Relaxed structures: ZrMo3C2N2

One point defect at a time was put into ZrMo3C2N2: C-on-N antisite; Mo-on-N antisite. The perfect cell has 32 atoms. Its lattice was held, and the atoms relaxed.

ZrMo3C2N2 (C2/m), relaxed in PBEsol:
{"group": "C2/m", "cell": {"a": 12.463, "b": 2.945, "c": 5.067, "beta": 113.97}, "sites": [["C", "4i", 0.1284, 0.5, 0.2816], ["Mo", "2a", 0, 0, 0], ["Mo", "4i", 0.2491, 0, 0.2648], ["N", "4i", 0.1297, 0, 0.8014], ["Zr", "2d", 0, 0.5, 0.5]]}

A neutral C-on-N antisite in ZrMo3C2N2 (C2/m), 32-atom cell, relaxed in r2SCAN:
32
Lattice="-2.0485 2.9867 4.6951 2.0485 2.9867 -4.6951 -10.4365 -2.9867 -4.5402" pbc="T T T"
Mo -8.39 0 -9.207
C -7.675 0 -7.109
N -4.859 1.496 -6.756
Mo -6.837 1.472 -5.659
C -8.773 -1.495 -4.672
C -8.773 1.495 -4.672
Mo -4.191 1.499 -4.617
Mo -10.438 0 -4.53
C -5.843 0 -4.489
C -5.839 2.987 -4.486
Mo -1.557 1.49 -3.611
Mo -7.799 0 -3.516
Mo -7.8 2.987 -3.472
N -3.509 1.494 -2.468
N -9.761 0 -2.409
Zr -5.212 0 -2.275
Zr 0.998 1.48 -2.336
Zr -5.205 2.987 -2.279
N -0.696 2.987 -2.155
N -6.907 1.491 -2.061
Mo -2.64 0 -1.009
Mo -8.885 1.514 -0.964
Mo -2.638 2.987 -1.007
C -4.605 0 -0.055
C -4.606 2.987 -0.053
Mo -6.24 1.487 0.079
C -1.64 1.493 0.128
C -1.64 4.48 0.128
Mo -3.606 1.496 1.084
N -5.557 1.493 2.227
Zr -1.051 1.506 2.359
N -2.763 2.987 2.526

A neutral C-on-N antisite in ZrMo3C2N2 (C2/m), 32-atom cell, relaxed in PBEsol:
32
Lattice="-2.0245 2.9446 4.6451 2.0245 2.9446 -4.6451 -10.4408 -2.9446 -4.5469" pbc="T T T"
Mo -8.419 0 -9.174
C -7.699 0 -7.091
N -4.888 1.474 -6.705
Mo -6.84 1.46 -5.674
C -8.777 -1.473 -4.675
C -8.777 1.473 -4.675
Mo -4.206 1.475 -4.595
Mo -10.44 0 -4.542
C -5.864 0 -4.468
C -5.851 2.945 -4.466
Mo -7.814 0 -3.482
Mo -1.579 1.472 -3.539
Mo -7.811 2.945 -3.446
N -3.518 1.472 -2.482
N -9.755 0 -2.441
Zr -5.219 0 -2.278
Zr 0.993 1.459 -2.313
Zr -5.212 2.945 -2.278
N -6.912 1.471 -2.06
N -0.698 2.945 -2.118
Mo -2.633 0 -1.06
Mo -2.629 2.945 -1.059
Mo -8.864 1.485 -1.029
C -4.585 0 -0.082
C -4.582 2.945 -0.08
Mo -6.23 1.469 0.05
C -1.651 1.472 0.128
C -1.651 4.417 0.128
Mo -3.603 1.473 1.106
N -5.542 1.472 2.163
Zr -1.032 1.485 2.332
N -2.741 2.945 2.513

A neutral Mo-on-N antisite in ZrMo3C2N2 (C2/m), 32-atom cell, relaxed in r2SCAN:
32
Lattice="-2.0485 2.9867 4.6951 2.0485 2.9867 -4.6951 -10.4365 -2.9867 -4.5402" pbc="T T T"
N -4.826 1.542 -6.69
Mo -6.834 1.567 -5.598
C -8.713 1.489 -4.726
C -8.843 -1.459 -4.602
Mo -4.196 1.476 -4.567
C -5.859 0.046 -4.443
C -5.725 2.958 -4.433
Mo -1.616 1.556 -3.636
Mo -7.821 -0.04 -3.439
Mo -7.582 3.213 -3.397
Mo -9.569 2.214 -2.84
N -3.527 1.507 -2.459
N -9.783 -0.01 -2.371
Zr 0.763 1.451 -2.265
Zr -5.245 0.041 -2.25
Zr -5.15 3.002 -2.209
N -0.75 3.029 -2.15
N -6.891 1.547 -1.994
Mo -2.722 0.021 -1.005
Mo -2.659 3.012 -0.993
Mo -8.815 1.47 -0.732
Mo -0.2 0.077 -0.178
C -4.665 0.038 -0.039
C -4.596 3.008 -0.016
Mo -0.03 3.06 0.023
C -1.689 1.542 0.122
Mo -6.21 1.572 0.119
C -1.719 4.491 0.101
Mo -3.618 1.491 1.083
N -5.581 1.54 2.25
Zr -1.048 1.52 2.355
N -2.878 2.962 2.465

A neutral Mo-on-N antisite in ZrMo3C2N2 (C2/m), 32-atom cell, relaxed in PBEsol:
32
Lattice="-2.0245 2.9446 4.6451 2.0245 2.9446 -4.6451 -10.4408 -2.9446 -4.5469" pbc="T T T"
N -4.859 1.52 -6.643
Mo -6.839 1.55 -5.602
C -8.734 1.48 -4.727
C -8.845 -1.445 -4.589
Mo -4.203 1.464 -4.556
C -5.867 0.049 -4.426
C -5.733 2.917 -4.418
Mo -1.633 1.527 -3.565
Mo -7.834 -0.008 -3.418
Mo -7.575 3.146 -3.392
Mo -9.583 2.206 -2.855
N -3.535 1.482 -2.468
N -9.786 -0.006 -2.402
Zr -5.247 0.035 -2.252
Zr 0.763 1.425 -2.247
Zr -5.158 2.963 -2.212
N -0.75 2.987 -2.112
N -6.89 1.522 -1.995
Mo -2.721 0.022 -1.047
Mo -2.652 2.967 -1.046
Mo -8.789 1.452 -0.784
Mo -0.21 0.074 -0.186
C -4.641 0.031 -0.07
C -4.579 2.965 -0.043
Mo -0.037 3.013 0.021
Mo -6.198 1.536 0.091
C -1.7 1.52 0.12
C -1.728 4.426 0.111
Mo -3.616 1.467 1.095
N -5.56 1.517 2.185
Zr -1.034 1.497 2.327
N -2.857 2.914 2.443
